Relaxed structures: CsNO2

In CsNO2, one Cs atom in 9 was replaced by K, Rb or Ra. All runs used one cell of 36 atoms, in which the atoms and the lattice relaxed.

CsNO2 (P3121), relaxed in PBEsol:
{"group": "P3_121", "cell": {"a": 5.886, "c": 7.866}, "sites": [["Cs", "3a", 0, 0.3032, "2/3"], ["N", "3b", 0, 0.311, "1/6"], ["O", "6c", 0.1071, 0.4792, 0.0509]]}

Rb substituting for Cs in CsNO2 (P3121), 1 in 9, relaxed in r2SCAN:
36
Lattice="-5.9197 0.0006 -7.8681 2.9595 5.0951 -7.8682 2.9596 -5.0941 -7.8675" pbc="T T T"
Rb 1.866 -0.001 -20.981
N -0.899 -1.589 -19.715
O -0.765 -2.417 -18.78
Cs -0.877 1.539 -18.376
O 2.507 -0.5 -18.049
N 1.851 0.002 -17.101
O 2.543 0.511 -16.183
Cs -0.892 -1.551 -15.737
O -0.77 2.451 -15.317
N -0.968 1.619 -14.398
O 1.15 -3.226 -13.527
O 4.16 1.909 -13.516
O -1.748 2.006 -13.491
Cs 1.78 0 -13.125
O -1.752 -2.004 -12.731
O 4.165 -1.902 -12.715
O 1.149 3.222 -12.7
N -0.974 -1.613 -11.824
N 2.001 3.519 -11.824
O -0.77 -2.446 -10.907
O 2.171 2.652 -10.931
Cs 2.073 -3.553 -10.501
Cs -0.886 1.556 -10.483
O 2.542 -0.534 -10.094
O -3.372 -0.516 -10.041
N 1.871 0.004 -9.179
N -4.065 -0.003 -9.126
O 2.546 0.544 -8.267
O -3.412 0.501 -8.178
Cs -0.885 -1.552 -7.86
Cs 2.086 3.566 -7.853
O 2.194 -2.686 -7.452
O -0.787 2.452 -7.424
N 2.055 -3.508 -6.512
N -0.958 1.578 -6.537
Cs 1.818 0.003 -5.233

Ra substituting for Cs in CsNO2 (P3121), 1 in 9, spin-polarized, relaxed in r2SCAN:
36
Lattice="-5.8819 0.0826 -7.8743 2.9649 5.1049 -7.9452 2.9521 -4.9174 -7.8293" pbc="T T T"
Ra 1.916 0.289 -20.973
N -0.726 -1.231 -19.892
O -0.656 -1.978 -18.884
Cs -0.957 1.872 -18.266
O 2.654 -0.295 -18.211
N 1.726 0.12 -17.431
O 2.133 0.497 -16.287
Cs -0.817 -1.271 -15.825
O -0.861 2.903 -15.198
N -0.966 1.876 -14.466
O 4.231 1.937 -13.497
O 1.278 -3.19 -13.421
O -1.524 2.09 -13.353
Cs 1.701 0.127 -13.151
O -1.485 -1.82 -12.9
O 1.233 3.43 -12.899
O 4.246 -1.601 -12.835
N 2.047 3.619 -11.946
N -1.009 -1.562 -11.732
O 2.069 2.703 -11.086
O -0.787 -2.623 -11.034
Cs 2.216 -3.345 -10.494
Cs -0.937 1.542 -10.406
O 2.475 -0.349 -10.122
O -3.671 -0.169 -9.992
N 1.852 0.13 -9.14
N -4.154 0.186 -8.879
O 2.574 0.69 -8.274
Cs 1.873 3.681 -8.054
Cs -0.815 -1.609 -7.96
O -3.291 0.572 -8.027
O 2.272 -2.717 -7.374
O -0.809 2.409 -7.405
N -0.867 1.498 -6.545
N 2.228 -3.418 -6.326
Cs 1.938 0.027 -5.246

Ra substituting for Cs in CsNO2 (P3121), 1 in 9, spin-polarized, relaxed in PBEsol:
36
Lattice="-5.8526 0.0904 -7.8533 2.9296 5.0499 -7.9143 2.9288 -4.8678 -7.7966" pbc="T T T"
Ra 1.846 0.235 -20.926
N -0.713 -1.226 -19.826
O -0.662 -1.952 -18.798
O 2.497 -0.274 -18.16
Cs -0.998 1.813 -18.203
N 1.71 0.192 -17.266
O 2.291 0.554 -16.198
Cs -0.843 -1.271 -15.768
O -0.851 2.83 -15.159
N -0.965 1.811 -14.405
O 1.186 -3.13 -13.376
O 4.214 1.937 -13.413
O -1.519 2.059 -13.29
Cs 1.718 0.153 -13.109
O -1.526 -1.779 -12.865
O 4.212 -1.595 -12.782
O 1.171 3.375 -12.834
N 1.997 3.65 -11.902
N -0.98 -1.509 -11.748
O -0.799 -2.528 -11.006
O 2.086 2.765 -11.007
Cs 2.141 -3.329 -10.437
Cs -0.896 1.555 -10.396
O 2.42 -0.351 -10.125
O -3.493 -0.231 -9.981
N 1.785 0.086 -9.127
N -4.129 0.113 -8.942
O 2.497 0.636 -8.242
O -3.396 0.553 -7.996
Cs 1.887 3.6 -7.999
Cs -0.84 -1.522 -7.887
O 2.271 -2.728 -7.35
O -0.836 2.395 -7.391
N -0.912 1.495 -6.514
N 2.215 -3.416 -6.295
Cs 1.884 0.074 -5.224
